Hexagonal Ba3Pb3Sr2Ta4O18 from first principles

Ba3Pb3Sr2Ta4O18 was modelled from Ba3SrTa2O9 (P63/m) by replacing 50% of the Ba by Pb in an ordered pattern.

The geometry is from HSE06 (our DFT code, 420 eV cutoff) under symmetry constraints. Values from r2SCAN (our DFT code) and the machine-learned potential SevenNet-0 follow a separate relaxation.

Computing times, on virtual CPUs of a shared AMD EPYC server
Method | k-points | One run
HSE06 (our DFT code) | 3×3×1 | 2.8 min on 2 CPUs
r2SCAN (our DFT code) | 4×4×1 | 85 s on 1 CPU
r2SCAN+rVV10 (our DFT code) | 4×4×1 | 57 s on 2 CPUs
TASK (VASP) | 4×4×1 | not given
M05 (VASP) | 2×2×1 | not given
SevenNet-0 | n/a | under 1 s on 1 CPU
One run is the wall time to compute the 30-atom cell from scratch, at fixed geometry with those k-points, plus any analysis of its bands, orbitals and charges, which differs between methods. Semilocal runs correct the energies, forces and stresses of HSE06 (our DFT code) for a coarse k-mesh, and a single run's time leaves them out.

Spin-orbit coupling is left out of the properties listed below, though the crystal holds Pb. The HSE06 k-mesh is coarse, which can put its gap about 0.05 eV off.

data_Ba3Pb3Sr2Ta4O18
_symmetry_space_group_name_H-M 'P-6'
_symmetry_Int_Tables_number 174
_cell_length_a 5.998
_cell_length_b 5.998
_cell_length_c 15.697
_cell_angle_alpha 90
_cell_angle_beta 90
_cell_angle_gamma 120
loop_
_atom_site_label
_atom_site_fract_x
_atom_site_fract_y
_atom_site_fract_z
O1 0.4554 0.0479 0
O2 0.0422 0.574 0.5
O3 0.0923 0.3564 0.3515
O4 0.3521 0.2442 0.1488
Sr1 0 0 0.2491
Pb1 0 0 0
Ba1 0 0 0.5
Ba2 0.3333 0.6667 0.124
Pb2 0.6667 0.3333 0.386
Ta1 0.3333 0.6667 0.4036
Ta2 0.6667 0.3333 0.095

At 0 K, HSE06 finds a vibration that is very soft or unstable, though r2SCAN finds no imaginary vibration at the zone centre. Its HSE06 energy of mixing from Ba3SrTa2O9 and Pb3SrTa2O9 in the P63/m structure is +5 meV/atom.

Band gap (eV): HSE06 gives 3.59, r2SCAN gives 2.72
Formation energy (eV/atom): HSE06 gives −2.647, r2SCAN gives −2.828, SevenNet-0 gives −2.644
Volume per atom (Å³): HSE06 gives 16.30, r2SCAN gives 16.28, SevenNet-0 gives 16.84
Bulk modulus (GPa): SevenNet-0 gives 80
Harmonic-mean electron mass (m_e): r2SCAN gives 1.107
Harmonic-mean hole mass (m_e): r2SCAN gives 5.70